Computed properties of Pb4CdSeS2Te2 (C2/m)

Pb4CdSeS2Te2 was modelled from Pb4SnSe3Te2 (R-3m; itself made from Pb4SnSe5 by substitution) by replacing Sn by Cd, then replacing 66.7% of the Se by S in an ordered pattern.

We optimised the atoms and lattice with plane-wave HSE06 in our DFT code, keeping the symmetry. For comparison we relaxed it with r2SCAN (our DFT code) and the machine-learned potential SevenNet-0.

Computing times, on virtual CPUs of a shared AMD EPYC server
Method | k-points | One run
HSE06 (our DFT code) | 5×3×5 | 77 s on 12 CPUs
r2SCAN (our DFT code) | 5×3×5 | 2.3 min on 2 CPUs
r2SCAN+rVV10 (our DFT code) | 5×3×5 | 54 s on 8 CPUs
HSE12 (our DFT code) | 3×2×3 | 80 s on 4 CPUs
SevenNet-0 | n/a | under 1 s on 1 CPU
One run is the wall time to compute the 20-atom cell from scratch, at fixed geometry with those k-points, plus any analysis of its bands, orbitals and charges, which differs between methods.

Spin-orbit coupling is left out of the properties listed below, though the crystal holds Pb and Te. The formation energy's elemental references include the S8 molecule.

Property | HSE06 | r2SCAN | SevenNet-0
Band gap (eV) | 1.09 | 0.93 | n/a
Formation energy (eV/atom) | −0.503 | −0.577 | −0.471
Volume per atom (Å³) | 28.81 | 28.92 | 29.38
Bulk modulus (GPa) | n/a | n/a | 41

In HSE06 the gap is nearly direct in this ordered cell. Local-orbital PBEsol in the program CP2K disagrees on the band gap, giving 0.48 eV. PBEsol in our DFT code disagrees on the band gap, giving 0.52 eV.

At 0 K, SevenNet-0 finds it unstable, with imaginary vibration at the zone centre (down to 30i cm⁻¹).

Monoclinic, C2/m (No. 12), with a = 35.508 Å, b = 4.333 Å, c = 7.508 Å, β = 94.1°
S 4i (0.4570, 0, 0.148), 4i (0.2494, 0, 0.749)
Se 4i (0.0387, 0, 0.339)
Cd 2a (0, 0, 0), 2d (0, 1/2, 1/2)
Te 4i (0.1466, 0, 0.046), 4i (0.3536, 0, 0.450)
Pb 4i (0.0887, 0, 0.708), 4i (0.5906, 0, 0.188), 4i (0.2960, 0, 0.104), 4i (0.2024, 0, 0.408)